Relaxed structures: Ni3Si

Films of Ni3Si with (111) faces were cut to different thicknesses. Each has the bulk's composition, and bare surfaces. The in-plane lattice was held at the bulk's, and all atoms relaxed.

The (111) surface of Ni3Si (Pm-3m), 4.0 Å film, relaxed in PBEsol (VASP):
8
Lattice="4.8944 0 0 -2.4472 4.2387 0 0 0 14.9986" pbc="T T F"
Ni 0 1.425 6.52
Si 2.447 1.413 6.541
Ni -1.213 3.526 6.52
Ni 1.213 3.526 6.52
Ni 1.234 0.712 8.479
Ni 3.661 0.712 8.479
Si 0 2.826 8.457
Ni 2.447 2.814 8.479

The (111) surface of Ni3Si (Pm-3m), 6.0 Å film, relaxed in PBEsol (VASP):
12
Lattice="4.8944 0 0 -2.4472 4.2387 0 0 0 16.9972" pbc="T T F"
Ni 0 1.422 6.526
Si 2.447 1.413 6.525
Ni -1.215 3.528 6.526
Ni 1.215 3.528 6.526
Ni 1.224 0.706 8.499
Ni 3.671 0.706 8.499
Si 0 2.826 8.499
Ni 2.447 2.826 8.499
Si 0 0 10.472
Ni -1.215 2.124 10.472
Ni 1.215 2.124 10.472
Ni 0 4.229 10.472

The (111) surface of Ni3Si (Pm-3m), 8.0 Å film, relaxed in PBEsol (VASP):
16
Lattice="4.8944 0 0 -2.4472 4.2387 0 0 0 18.9959" pbc="T T F"
Ni 0 1.426 6.519
Si 2.447 1.413 6.532
Ni -1.212 3.526 6.519
Ni 1.212 3.526 6.519
Ni 1.219 0.704 8.505
Ni 3.676 0.704 8.505
Si 0 2.826 8.477
Ni 2.447 2.831 8.505
Si 0 0 10.519
Ni -1.219 2.122 10.49
Ni 1.219 2.122 10.49
Ni 0 4.233 10.49
Ni 0 1.4 12.477
Si 2.447 1.413 12.464
Ni -1.235 3.539 12.477
Ni 1.235 3.539 12.477

The (111) surface of Ni3Si (Pm-3m), 10.0 Å film, relaxed in PBEsol (VASP):
20
Lattice="4.8944 0 0 -2.4472 4.2387 0 0 0 20.9945" pbc="T T F"
Ni 0 1.424 6.522
Si 2.447 1.413 6.525
Ni -1.214 3.527 6.522
Ni 1.214 3.527 6.522
Ni 1.222 0.705 8.503
Ni 3.673 0.705 8.503
Si 0 2.826 8.488
Ni 2.447 2.828 8.503
Si 0 0 10.497
Ni 2.447 0 10.497
Ni -1.224 2.119 10.497
Ni 1.224 2.119 10.497
Ni 0 1.411 12.492
Si 2.447 1.413 12.507
Ni -1.225 3.533 12.492
Ni 1.225 3.533 12.492
Ni 1.233 0.712 14.473
Ni 3.661 0.712 14.473
Si 0 2.826 14.47
Ni 2.447 2.815 14.473
